Relaxed structures: InAlS2

In InAlS2, one Al atom in 8 was replaced by Zn, Ge or Sn. All runs used one cell of 32 atoms, in which the atoms and the lattice relaxed.

InAlS2 (Ima2), relaxed in r2SCAN:
{"group": "Ima2", "cell": {"a": 6.867, "b": 9.142, "c": 6.107}, "sites": [["Al", "4b", 0.25, 0.6304, 0.4426], ["In", "4b", 0.25, 0.1572, 0.5038], ["S", "4a", 0, 0, 0.795], ["S", "4b", 0.25, 0.6405, 0.8064]]}

Zn substituting for Al in InAlS2 (Ima2), 1 in 8, relaxed in r2SCAN:
32
Lattice="-6.8806 0.0014 6.0914 -6.8806 -0.0014 -6.0914 0 -9.0406 6.0895" pbc="T T T"
S -6.866 -0.03 -4.28
Al -8.631 -1.182 -3.412
S -6.915 -4.51 -1.3
S -8.676 -1.221 -1.195
Al -8.602 -3.321 -0.396
Zn -5.16 -5.767 -0.332
In -12.041 -1.41 -0.022
In -5.16 -1.412 0.084
S -8.558 -3.265 1.832
S -1.763 -3.265 1.832
S -10.335 -0.028 1.811
S -5.16 -5.797 1.923
Al -5.16 -7.859 2.741
Al -8.571 -1.181 2.679
In -5.16 -3.243 2.973
In -8.626 -5.894 3.081
In -1.695 -5.894 3.081
In -12.041 -3.061 3.285
S -10.286 -4.508 4.791
S -6.87 -4.53 4.828
S -3.451 -4.53 4.828
S -12.041 -7.9 4.882
S -8.525 -1.22 4.897
S -5.16 -7.815 4.955
Al -8.6 -3.32 5.696
Al -5.16 -5.714 5.763
In -8.741 -7.551 6.179
In -1.58 -7.551 6.179
S -6.89 -9.021 7.812
S -3.431 -9.021 7.812
S -5.16 -5.756 7.983
Al -5.16 -7.874 8.776

Zn substituting for Al in InAlS2 (Ima2), 1 in 8, relaxed in PBEsol:
32
Lattice="-6.7964 0.007 6.0434 -6.7964 -0.007 -6.0434 0 -8.8696 6.0332" pbc="T T T"
S -6.772 -0.051 -4.276
Al -8.541 -1.16 -3.37
S -6.809 -4.41 -1.355
S -8.611 -1.147 -1.149
Al -8.471 -3.255 -0.379
Zn -5.097 -5.616 -0.315
In -11.894 -1.443 -0.036
In -5.097 -1.505 0.117
S -10.219 -0.044 1.767
S -5.097 -5.621 1.933
S -8.406 -3.25 1.852
S -1.789 -3.25 1.852
Al -5.097 -7.699 2.721
Al -8.45 -1.153 2.673
In -5.097 -3.075 3.039
In -8.492 -5.857 3.053
In -1.703 -5.857 3.053
In -11.894 -3.005 3.057
S -10.182 -4.403 4.688
S -6.797 -4.453 4.781
S -3.398 -4.453 4.781
S -11.894 -7.76 4.889
S -5.097 -7.736 4.935
S -8.381 -1.14 4.894
Al -5.097 -5.635 5.719
Al -8.52 -3.248 5.665
In -8.678 -7.352 6.093
In -1.516 -7.352 6.093
S -6.815 -8.82 7.703
S -3.379 -8.82 7.703
S -5.097 -5.61 7.941
Al -5.097 -7.732 8.728

Ge substituting for Al in InAlS2 (Ima2), 1 in 8, spin-polarized, relaxed in r2SCAN:
32
Lattice="-6.9083 0.0096 6.0803 -6.9083 -0.0096 -6.0803 0 -9.224 6.0661" pbc="T T T"
S -6.902 -0.02 -4.258
Al -8.656 -1.202 -3.397
S -6.956 -4.491 -1.282
S -8.749 -1.265 -1.178
Ge -5.181 -5.883 -0.419
Al -8.694 -3.363 -0.357
In -5.181 -1.426 -0.058
In -12.09 -1.491 0.047
S -6.917 -0.013 1.728
S -3.445 -0.013 1.728
S -10.369 -0.01 1.822
S -5.181 -5.936 1.873
S -8.651 -3.29 1.865
S -1.711 -3.29 1.865
Al -5.181 -8.045 2.693
Al -8.615 -1.192 2.683
In -12.09 -3.155 2.992
In -8.67 -6.019 3.083
In -1.692 -6.019 3.083
In -5.181 -3.156 3.11
S -10.315 -4.481 4.798
S -12.09 -8.155 4.883
S -5.181 -7.906 4.908
S -6.897 -4.63 4.858
S -3.465 -4.63 4.858
S -8.522 -1.256 4.902
Al -8.576 -3.354 5.723
Al -5.181 -5.82 5.767
In -8.686 -7.775 6.103
In -1.676 -7.775 6.103
S -5.181 -5.965 7.994
Al -5.181 -8.105 8.734

Ge substituting for Al in InAlS2 (Ima2), 1 in 8, spin-polarized, relaxed in PBEsol (doubtful):
32
Lattice="-6.8089 0.0097 6.0269 -6.8089 -0.0097 -6.0269 0 -9.0335 6.0124" pbc="T T T"
S -6.797 -0.03 -4.263
Al -8.531 -1.182 -3.346
S -6.827 -4.381 -1.308
S -8.628 -1.181 -1.124
Ge -5.107 -5.75 -0.398
Al -8.567 -3.293 -0.334
In -5.107 -1.504 -0.059
In -11.916 -1.536 -0.005
S -6.818 -0.017 1.674
S -3.396 -0.017 1.674
S -10.226 -0.02 1.764
S -5.107 -5.75 1.906
S -8.524 -3.286 1.892
S -1.689 -3.286 1.892
Al -5.107 -7.874 2.689
Al -8.492 -1.172 2.681
In -11.916 -2.992 2.906
In -5.107 -3.031 3.022
In -8.559 -5.982 3.061
In -1.655 -5.982 3.061
S -10.195 -4.372 4.719
S -6.802 -4.531 4.765
S -3.411 -4.531 4.765
S -11.916 -8.013 4.875
S -5.107 -7.807 4.907
S -8.395 -1.171 4.903
Al -5.107 -5.704 5.722
Al -8.456 -3.283 5.693
In -8.56 -7.537 6.061
In -1.653 -7.537 6.061
S -5.107 -5.782 7.955
Al -5.107 -7.933 8.67

Sn substituting for Al in InAlS2 (Ima2), 1 in 8, relaxed in r2SCAN:
32
Lattice="-6.922 -0.0001 6.1455 -6.922 0.0001 -6.1455 0 -9.2732 6.1457" pbc="T T T"
S -6.905 -0.03 -4.256
Al -8.698 -1.196 -3.438
S -6.999 -4.385 -1.382
S -8.865 -1.253 -1.216
Sn -5.191 -5.944 -0.405
Al -8.728 -3.339 -0.369
In -5.191 -1.434 -0.071
In -12.113 -1.535 0.076
S -6.948 -0.016 1.69
S -3.435 -0.016 1.69
S -8.623 -3.284 1.855
S -1.76 -3.284 1.855
S -10.4 -0.03 1.89
S -5.191 -5.976 2.088
Al -8.607 -1.196 2.707
Al -5.191 -8.106 2.816
In -12.113 -3.143 2.94
In -8.652 -6.001 3.109
In -1.731 -6.001 3.109
In -5.191 -3.189 3.246
S -10.306 -4.385 4.764
S -12.113 -8.371 4.858
S -8.44 -1.253 4.929
S -5.191 -7.97 5.03
S -6.915 -4.678 4.975
S -3.468 -4.678 4.975
Al -8.577 -3.339 5.777
Al -5.191 -5.871 5.874
In -8.748 -7.844 6.192
In -1.635 -7.844 6.192
S -5.191 -6.034 8.105
Al -5.191 -8.2 8.787

Sn substituting for Al in InAlS2 (Ima2), 1 in 8, relaxed in PBEsol:
32
Lattice="-6.8297 0.0044 6.0864 -6.8297 -0.0044 -6.0864 0 -9.0837 6.0797" pbc="T T T"
S -6.804 -0.049 -4.258
Al -8.586 -1.178 -3.386
S -6.886 -4.285 -1.418
S -8.763 -1.17 -1.162
Sn -5.122 -5.827 -0.385
Al -8.599 -3.268 -0.349
In -11.952 -1.588 0.018
In -5.122 -1.519 -0.032
S -6.861 -0.006 1.633
S -3.383 -0.006 1.633
S -10.27 -0.045 1.829
S -8.474 -3.278 1.877
S -1.77 -3.278 1.877
S -5.122 -5.801 2.11
Al -8.488 -1.174 2.7
Al -5.122 -7.947 2.803
In -11.952 -2.989 2.872
In -8.544 -5.961 3.086
In -1.7 -5.961 3.086
In -5.122 -3.067 3.141
S -10.189 -4.281 4.668
S -11.952 -8.236 4.829
S -6.827 -4.572 4.879
S -3.417 -4.572 4.879
S -8.312 -1.166 4.924
S -5.122 -7.868 5.019
Al -8.475 -3.264 5.737
Al -5.122 -5.751 5.817
In -8.647 -7.603 6.134
In -1.598 -7.603 6.134
S -5.122 -5.842 8.054
Al -5.122 -8.017 8.699
